Tetragonal TaRuFe2 from first principles

This crystal was built from VRuCo2 (P4/mmm) by replacing Co by Fe, then replacing V by Ta.

PBEsol: plane-wave DFT (VASP), gave the structure
MS1: meta-GGA DFT (VASP), relaxed for itself
revTPSS: meta-GGA DFT (VASP), relaxed for itself

Computing times, on virtual CPUs of a shared Intel Xeon server
Method | k-points | One run
PBEsol (VASP) | 10×10×10 | not given
MS1 (VASP) | 10×10×10 | not given
revTPSS (VASP) | 10×10×10 | not given
PBEsol+DMFT (w2dynamics) | 16×16×16 | 13 min on 8 CPUs
One run is the wall time to compute the 4-atom cell from scratch, at fixed geometry with those k-points, plus any analysis of its bands, orbitals and charges, which differs between methods. DMFT's k-points and times are for primitive cells, which can have fewer atoms, and one run covers its bands and all the iterations of its loop.

The anisotropy is the energy with the spins across an axis, as a mean over such directions, less that with them along it. Here that axis is the crystal's main axis of symmetry. It is the spin-orbit part alone, with no dipolar or shape energy, for a perfectly ordered crystal at 0 K, from the magnetic force theorem on a finer k-mesh than the one listed (in the first method, 17×17×17). In tests on 17 metals, PBEsol gave the measured sign for 16, but came within a factor of two for only 10. MS1 is a meta-GGA “made simple”, with one fitted parameter. Bulk TaRuFe2 was computed with parallel spins. At its relaxed geometry under PBEsol, the lower of two antiparallel starts ends within 15 meV per magnetic atom, so the true order is left open.

The crystal is tetragonal (P4/mmm). Its primitive cell in extended XYZ format, in Å:
4
Lattice="3.707 0 0 0 3.707 0 0 0 3.7429" pbc="T T T"
Ta 0 0 0
Fe 0 1.853 1.871
Fe 1.853 0 1.871
Ru 1.853 1.853 0

Property | Method and value
Formation energy (eV/atom) | PBEsol gives −0.096, MS1 gives −0.150, revTPSS gives −0.062
Spin moment per atom (μB) | PBEsol gives 0.62, MS1 gives 0.67, revTPSS gives 0.70
Volume per atom (Å³) | PBEsol gives 12.86, MS1 gives 13.17, revTPSS gives 12.98
Magnetocrystalline anisotropy (positive for an easy axis), in meV/atom | PBEsol gives −0.163

It has no band gap in PBEsol, and the states at the Fermi level are mainly Fe d and Ru d. LDA in the program Quantum ESPRESSO disagrees on the spin moment per atom, giving 0.42 μB. The machine-learned potential SevenNet-0 has no result, as it relaxes the parent to another structure. Dynamical mean-field theory (PBEsol+DMFT in w2dynamics; U = 6.6 eV and J = 0.82 eV on Fe d; U = 4.7 eV and J = 0.62 eV on Ru d) describes the paramagnet at 600 K. Such results depend on U and J. The paramagnet is a metal whose quasiparticles are damped, so its mass enhancement is rough. It has a mass enhancement of 2.3 and unscreened d moments of up to 1.0 μB.